Computed properties of HfTa3Nb4 (Cmmm)

HfTa3Nb4 was modelled from HfTa3Nb4 (P4/mmm) by rearranging the Hf and Ta atoms into a pattern of space group Cmmm.

We optimised the atoms and lattice with plane-wave r2SCAN in VASP, keeping the symmetry. We then ran the hybrid HSE06 (VASP) on the result. For comparison we relaxed it with PBEsol (VASP) and the machine-learned potential MACE-MPA-0.

Computing times, on virtual CPUs of a shared Intel Xeon server
Method | k-points | One run
r2SCAN (VASP) | 6×6×11 | not given
r2SCAN (GPAW) | 6×6×11 | 5.3 min on 8 CPUs
PBEsol (VASP) | 6×6×11 | not given
MS-PBEl (VASP) | 6×6×11 | not given
SCAN (VASP) | 6×6×11 | not given
HSE06 (VASP) | 6×6×10 | not given
MACE-MPA-0 | n/a | under 1 s on 1 CPU
PBEsol+DMFT (w2dynamics) | 10×6×6 | not given
One run is the wall time to compute the 8-atom cell from scratch, at fixed geometry with those k-points, plus any analysis of its bands, orbitals and charges, which differs between methods. HSE06 (VASP) takes its exact exchange from every second k-point along each axis. DMFT's k-points and times are for primitive cells, which can have fewer atoms, and one run covers its bands and all the iterations of its loop.

HSE06 tends to make a metal's bands too wide and its moments too large, so a GGA is often nearer to measurement. The density of states is a broadened average over interpolated bands, and can be 20% or more from the value at the Fermi level itself.

{"space_group": "Cmmm (No. 65)", "abc_angstrom": [6.66, 13.31, 3.34], "angles": [90, 90, 90], "sites": [["Nb", "8q", 0.2597, 0.1287, 0.5], ["Hf", "2a", 0, 0, 0], ["Ta", "2b", 0, 0.5, 0], ["Ta", "4i", 0, 0.2475, 0]]}

At 0 K, MACE-MPA-0 finds no imaginary vibration in a supercell of 32 atoms. In r2SCAN it is unstable against its elements.

Property | r2SCAN | HSE06 | PBEsol | MACE-MPA-0
Formation energy (eV/atom) | 0.041 | n/a | 0.033 | 0.027
Volume per atom (Å³) | 18.50 | n/a | 17.98 | 18.80
Bulk modulus (GPa) | n/a | n/a | n/a | 150
Density of states at E_F (states/eV per atom) | 1.49 | 1.23 | 1.55 | n/a

It has no band gap in r2SCAN, and the states at the Fermi level are mainly Nb d and Ta d. It has none in HSE06 either. Dynamical mean-field theory (PBEsol+DMFT in w2dynamics; U = 3 eV and J = 0.48 eV on Nb d) describes the paramagnet at 600 K. Such results depend on U and J. The paramagnet is a Fermi liquid. It has a mass enhancement of 1.1 and no large unscreened d moment.